Relaxed structures: Cr3SnO8

Biaxial strain was applied to Cr3SnO8 in the (001) plane. Positive strain is tensile. Indices refer to the conventional cell of the ordered crystal (C2/m). On the tetragonal axes of the simpler crystal in which Cr and Sn aren't told apart, (001) is of the type {100}. The atoms and the rest of the lattice relaxed, so that the only stress is the imposed one.

Cr3SnO8 (C2/m), +0.75% biaxial strain in the (001) plane, spin-polarized, relaxed in LDA (VASP):
{"group": "C2/m", "cell": {"a": 8.878, "b": 5.968, "c": 4.441, "beta": 90.37}, "sites": [["Cr", "2d", 0, 0.5, 0.5], ["Cr", "4e", 0.25, 0.25, 0], ["O", "4i", 0.1528, 0, 0.1669], ["O", "4i", 0.1555, 0.5, 0.204], ["O", "8j", 0.1023, 0.269, 0.702], ["Sn", "2c", 0, 0, 0.5]]}

Cr3SnO8 (C2/m), +1.5% biaxial strain in the (001) plane, spin-polarized, relaxed in LDA (VASP):
{"group": "C2/m", "cell": {"a": 8.944, "b": 6.012, "c": 4.397, "beta": 90.41}, "sites": [["Cr", "2d", 0, 0.5, 0.5], ["Cr", "4e", 0.25, 0.25, 0], ["O", "4i", 0.1553, 0, 0.1705], ["O", "4i", 0.1571, 0.5, 0.2074], ["O", "8j", 0.1003, 0.2689, 0.7052], ["Sn", "2c", 0, 0, 0.5]]}

Cr3SnO8 (C2/m), +2.25% biaxial strain in the (001) plane, spin-polarized, relaxed in LDA (VASP):
{"group": "C2/m", "cell": {"a": 9.01, "b": 6.056, "c": 4.353, "beta": 90.45}, "sites": [["Cr", "2d", 0, 0.5, 0.5], ["Cr", "4e", 0.25, 0.25, 0], ["O", "4i", 0.1574, 0, 0.1737], ["O", "4i", 0.1585, 0.5, 0.2103], ["O", "8j", 0.0987, 0.2687, 0.7079], ["Sn", "2c", 0, 0, 0.5]]}

Cr3SnO8 (C2/m), +2.25% biaxial strain in the (001) plane, other dimensions held, spin-polarized, relaxed in LDA (VASP):
{"group": "C2/m", "cell": {"a": 9.01, "b": 6.056, "c": 4.484, "beta": 90.32}, "sites": [["Cr", "2d", 0, 0.5, 0.5], ["Cr", "4e", 0.25, 0.25, 0], ["O", "4i", 0.1548, 0, 0.1682], ["O", "4i", 0.1562, 0.5, 0.2041], ["O", "8j", 0.1011, 0.2688, 0.7026], ["Sn", "2c", 0, 0, 0.5]]}
